Relaxed structures: PNO

In PNO, every P atom was replaced by As or Sb. Each began in the structure of PNO, and the atoms and the lattice relaxed within its symmetry.

PNO (P-4), relaxed in r2SCAN (VASP):
{"group": "P-4", "cell": {"a": 4.626, "c": 6.982}, "sites": [["N", "4h", 0.1478, 0.7599, 0.1353], ["O", "4h", 0.2452, 0.3779, 0.3846], ["P", "1a", 0, 0, 0], ["P", "1d", 0.5, 0.5, 0.5], ["P", "2g", 0, 0.5, 0.2297]]}

PNO (P-4), relaxed in PBEsol (VASP):
{"group": "P-4", "cell": {"a": 4.656, "c": 7.005}, "sites": [["N", "4h", 0.1489, 0.7603, 0.1353], ["O", "4h", 0.2448, 0.3767, 0.3844], ["P", "1a", 0, 0, 0], ["P", "1d", 0.5, 0.5, 0.5], ["P", "2g", 0, 0.5, 0.2291]]}

AsNO (P-4), relaxed in r2SCAN (VASP) (doubtful: two programs disagree under PBEsol):
{"group": "P-4", "cell": {"a": 5.009, "c": 7.153}, "sites": [["As", "1a", 0, 0, 0], ["As", "1d", 0.5, 0.5, 0.5], ["As", "2g", 0, 0.5, 0.2226], ["N", "4h", 0.1812, 0.7632, 0.1363], ["O", "4h", 0.243, 0.351, 0.3816]]}

AsNO (P-4), relaxed in PBEsol (VASP) (doubtful: two programs disagree under PBEsol):
{"group": "P-4", "cell": {"a": 5.062, "c": 7.09}, "sites": [["As", "1a", 0, 0, 0], ["As", "1d", 0.5, 0.5, 0.5], ["As", "2g", 0, 0.5, 0.2212], ["N", "4h", 0.1834, 0.7629, 0.1359], ["O", "4h", 0.2439, 0.347, 0.3803]]}

SbNO (P-4), relaxed in r2SCAN (VASP) (doubtful: two programs disagree under PBEsol):
{"group": "P-4", "cell": {"a": 5.718, "c": 7.046}, "sites": [["N", "4h", 0.1884, 0.7642, 0.1379], ["O", "4h", 0.2425, 0.3554, 0.3767], ["Sb", "1a", 0, 0, 0], ["Sb", "1d", 0.5, 0.5, 0.5], ["Sb", "2g", 0, 0.5, 0.2116]]}

SbNO (P-4), relaxed in PBEsol (VASP) (doubtful: two programs disagree under PBEsol):
{"group": "P-4", "cell": {"a": 5.745, "c": 6.826}, "sites": [["N", "4h", 0.1951, 0.7635, 0.1362], ["O", "4h", 0.2423, 0.3487, 0.3748], ["Sb", "1a", 0, 0, 0], ["Sb", "1d", 0.5, 0.5, 0.5], ["Sb", "2g", 0, 0.5, 0.2068]]}

AsNO (P-4), held on the lattice of PNO, relaxed in r2SCAN (VASP) (doubtful: two programs disagree under PBEsol):
{"group": "P-4", "cell": {"a": 4.625, "c": 6.982}, "sites": [["As", "1a", 0, 0, 0], ["As", "1d", 0.5, 0.5, 0.5], ["As", "2g", 0, 0.5, 0.2233], ["N", "4h", 0.2219, 0.7659, 0.1379], ["O", "4h", 0.2372, 0.3117, 0.3845]]}

AsNO (P-4), held on the lattice of PNO, relaxed in PBEsol (VASP) (doubtful: two programs disagree under PBEsol):
{"group": "P-4", "cell": {"a": 4.656, "c": 7.005}, "sites": [["As", "1a", 0, 0, 0], ["As", "1d", 0.5, 0.5, 0.5], ["As", "2g", 0, 0.5, 0.222], ["N", "4h", 0.2248, 0.7659, 0.1373], ["O", "4h", 0.2376, 0.3084, 0.3835]]}
